Relaxed structures: Ga2AlN3

In Ga2AlN3, every Ga atom was replaced by Sc or In. Each began in the structure of Ga2AlN3, and the atoms and the lattice relaxed within its symmetry.

Ga2AlN3 (P3m1), relaxed in AM05 (VASP):
{"group": "P3m1", "cell": {"a": 3.151, "c": 7.715}, "sites": [["Al", "1b", "1/3", "2/3", 0.333], ["Ga", "1a", 0, 0, 0.0024], ["Ga", "1c", "2/3", "1/3", 0.6644], ["N", "1a", 0, 0, 0.256], ["N", "1b", "1/3", "2/3", 0.5779], ["N", "1c", "2/3", "1/3", 0.9164]]}

Sc2AlN3 (P3m1), relaxed in PBEsol (Quantum ESPRESSO):
{"group": "P3m1", "cell": {"a": 3.305, "c": 8.211}, "sites": [["Al", "1b", "1/3", "2/3", 0.3364], ["N", "1a", 0, 0, 0.2653], ["N", "1b", "1/3", "2/3", 0.567], ["N", "1c", "2/3", "1/3", 0.9151], ["Sc", "1a", 0, 0, 0.0074], ["Sc", "1c", "2/3", "1/3", 0.6588]]}

Sc2AlN3 (P3m1), relaxed in AM05 (VASP):
{"group": "P3m1", "cell": {"a": 3.309, "c": 8.226}, "sites": [["Al", "1b", "1/3", "2/3", 0.3365], ["N", "1a", 0, 0, 0.2657], ["N", "1b", "1/3", "2/3", 0.5666], ["N", "1c", "2/3", "1/3", 0.9151], ["Sc", "1a", 0, 0, 0.0076], ["Sc", "1c", "2/3", "1/3", 0.6586]]}

In2AlN3 (P3m1), relaxed in AM05 (VASP):
{"group": "P3m1", "cell": {"a": 3.378, "c": 8.365}, "sites": [["Al", "1b", "1/3", "2/3", 0.3363], ["In", "1a", 0, 0, 0.0118], ["In", "1c", "2/3", "1/3", 0.6572], ["N", "1a", 0, 0, 0.2726], ["N", "1b", "1/3", "2/3", 0.5593], ["N", "1c", "2/3", "1/3", 0.9127]]}

In2AlN3 (P3m1), relaxed in LDA (CP2K):
{"group": "P3m1", "cell": {"a": 3.358, "c": 8.32}, "sites": [["Al", "1b", "1/3", "2/3", 0.3364], ["In", "1a", 0, 0, 0.0124], ["In", "1c", "2/3", "1/3", 0.6572], ["N", "1a", 0, 0, 0.273], ["N", "1b", "1/3", "2/3", 0.5584], ["N", "1c", "2/3", "1/3", 0.9126]]}

In2AlN3 (P3m1), held on the lattice of Ga2AlN3, relaxed in AM05 (VASP):
{"group": "P3m1", "cell": {"a": 3.151, "c": 7.715}, "sites": [["Al", "1b", "1/3", "2/3", 0.331], ["In", "1a", 0, 0, 0.0156], ["In", "1c", "2/3", "1/3", 0.6565], ["N", "1a", 0, 0, 0.2775], ["N", "1b", "1/3", "2/3", 0.5567], ["N", "1c", "2/3", "1/3", 0.9127]]}
